Relaxed structures: SrPt4As6

In SrPt4As6, one As atom in 24 (site 1 of 3) was replaced by S or Te. All runs used one cell of 44 atoms, in which the atoms and the lattice relaxed.

S substituting for As (site 1 of 3) in SrPt4As6 (C2/c), 1 in 24, relaxed in r2SCAN:
44
Lattice="0.0061 8.3609 -0.0004 -8.653 -0.0063 0.0093 4.1148 -4.178 12.0177" pbc="T T T"
Pt -4.326 8.355 0.004
Pt 0.008 8.357 0.008
As -5.463 2.118 0.666
As -2.154 3.1 0.665
As -1.138 6.299 0.657
As -6.484 7.28 0.696
As -3.35 0.151 2.312
As -7.683 4.331 2.314
Sr -0.042 0.786 3.012
Pt -6.235 2.417 3.015
Pt -2.501 2.42 3.002
Sr -4.363 4.96 3
Pt -6.821 6.598 3.036
Pt -1.907 6.601 3.006
As -5.374 0.152 3.725
As -1.057 4.331 3.699
As -2.265 -1.082 5.344
As -3.283 2.123 5.343
As -6.594 3.1 5.345
As 1.044 6.299 5.362
Pt -4.427 0.003 6.026
Pt -0.11 -0.003 6.02
Pt -4.432 4.174 6.01
Pt -0.104 4.177 6.008
As -5.576 -2.128 6.674
As 2.052 1.077 6.673
As -1.259 2.06 6.665
As -2.27 5.249 6.678
S -3.491 -0.116 8.341
As 0.854 4.026 8.314
Pt -2.631 -2.431 9.022
Pt 2.302 -2.411 9.008
Sr -0.186 -0.783 9
Pt 1.732 1.739 9.014
Pt -2.073 1.766 9.009
Sr -4.507 3.418 9.025
As 3.172 -0.171 9.708
As -1.185 4.018 9.705
As 1.953 -3.108 11.345
As -3.384 -2.136 11.383
As -2.363 1.081 11.361
As 0.944 2.053 11.361
Pt -4.52 -0.003 12.014
Pt -0.202 -0.004 12.01

S substituting for As (site 1 of 3) in SrPt4As6 (C2/c), 1 in 24, relaxed in PBEsol:
44
Lattice="0.0063 8.3162 0.0017 -8.605 -0.0065 0.0278 4.0662 -4.1525 11.9335" pbc="T T T"
Pt 0.004 8.313 0.007
As -5.428 2.107 0.68
As -2.147 3.096 0.665
As -1.125 6.265 0.662
As -6.455 7.254 0.706
As -3.331 0.156 2.3
As -7.636 4.313 2.316
Sr -0.047 0.808 2.991
Pt -6.188 2.413 3.013
Pt -2.512 2.417 2.988
Sr -4.345 4.96 2.993
Pt -6.806 6.572 3.034
Pt -1.884 6.576 2.993
As -5.358 0.155 3.722
As -1.067 4.313 3.682
As -2.257 -1.062 5.315
As -3.283 2.109 5.312
As -6.564 3.095 5.329
As 1.021 6.264 5.324
Pt -4.405 0.001 6.014
Pt -0.116 -0.002 5.984
Pt -4.416 4.151 5.984
Pt -0.114 4.154 5.974
As 2.031 1.06 6.629
As -1.253 2.049 6.635
As -2.268 5.213 6.641
As -5.547 -2.117 6.652
S -3.479 -0.127 8.291
As 0.838 3.998 8.263
Pt 2.284 -2.407 8.95
Sr -0.199 -0.799 8.948
Pt -2.657 -2.4 8.96
Pt -2.077 1.737 8.953
Pt 1.688 1.724 8.956
Sr -4.501 3.384 8.977
As 3.126 -0.173 9.643
As -1.216 3.996 9.646
As 1.913 -3.1 11.271
As -3.401 -2.118 11.308
As -2.377 1.067 11.296
As 0.901 2.048 11.282
Pt -4.522 0 11.949
Pt -0.23 0 11.937
Pt -0.242 4.157 11.945

Te substituting for As (site 1 of 3) in SrPt4As6 (C2/c), 1 in 24, relaxed in r2SCAN:
44
Lattice="0.0035 8.4079 0.0042 -8.6772 -0.0036 -0.0222 4.1717 -4.1962 12.0864" pbc="T T T"
Pt -8.658 -0.008 -0.01
Pt -4.318 0.005 0.001
Pt -8.663 4.205 -0.009
Pt -4.317 4.206 -0.01
As -5.461 2.14 0.648
As -2.159 3.113 0.679
As -1.13 6.34 0.659
As -6.488 7.333 0.677
As -3.35 0.158 2.309
As -7.692 4.365 2.3
Sr -0.04 0.799 3.026
Pt -6.248 2.443 2.993
Pt -2.502 2.441 3.016
Sr -4.377 4.999 3.014
Pt -6.845 6.643 3.008
Pt -1.907 6.635 3.005
As -5.406 0.163 3.67
As -1.054 4.36 3.709
As -2.266 -1.104 5.333
As -6.601 3.12 5.334
As -3.284 2.142 5.358
As 1.038 6.342 5.373
Pt -4.464 0.001 5.952
Pt -0.111 -0.001 6.034
Pt -4.439 4.195 6.029
Pt -0.088 4.207 6.023
As -5.606 -2.146 6.652
As 2.047 1.086 6.698
As -1.228 2.085 6.679
As -2.265 5.26 6.702
As 0.909 4.055 8.337
Te -3.463 -0.135 8.354
Sr -0.105 -0.811 9.048
Pt -2.557 -2.508 9.079
Pt 2.335 -2.44 9.059
Pt -1.928 1.841 9.079
Pt 1.726 1.772 9.064
Sr -4.478 3.424 9.077
As -1.084 4.062 9.781
As 3.075 -0.156 9.864
As 2.027 -3.123 11.413
As -3.335 -2.139 11.438
As -2.301 1.106 11.424
As 0.994 2.084 11.437

Te substituting for As (site 1 of 3) in SrPt4As6 (C2/c), 1 in 24, relaxed in PBEsol:
44
Lattice="0.0034 8.3712 0.004 -8.6209 -0.0035 -0.0171 4.1378 -4.1781 12.0125" pbc="T T T"
Pt -8.599 -0.008 -0.007
Pt -4.288 0.006 0.005
Pt -8.603 4.186 -0.005
As -5.413 2.129 0.651
As -2.145 3.11 0.676
As -1.111 6.311 0.66
As -6.447 7.312 0.676
As -3.318 0.163 2.295
As -7.632 4.351 2.287
Sr -0.041 0.825 3.004
Pt -6.188 2.443 2.978
Pt -2.507 2.441 3.001
Sr -4.35 5.007 2.997
Pt -6.825 6.625 2.993
Pt -1.875 6.617 2.99
As -5.384 0.168 3.653
As -1.06 4.347 3.692
As -2.255 -1.087 5.305
As -3.278 2.131 5.327
As -6.559 3.117 5.306
As 1.014 6.314 5.335
Pt -4.441 0.001 5.921
Pt -0.118 0 5.997
Pt -4.416 4.178 5.997
Pt -0.093 4.189 5.988
As -5.567 -2.132 6.619
As -1.216 2.079 6.646
As 2.024 1.071 6.658
As -2.259 5.227 6.665
Te -3.438 -0.142 8.307
As 0.91 4.033 8.281
Pt -2.568 -2.509 9.028
Pt 2.338 -2.438 9.002
Sr -0.112 -0.842 8.989
Pt -1.895 1.818 9.027
Pt 1.685 1.754 9.009
Sr -4.451 3.376 9.019
As -1.089 4.039 9.728
As 3.031 -0.161 9.812
As 2.012 -3.121 11.344
As -3.328 -2.127 11.368
As -2.288 1.088 11.358
As 0.973 2.077 11.365
Pt -0.147 0.008 12.003
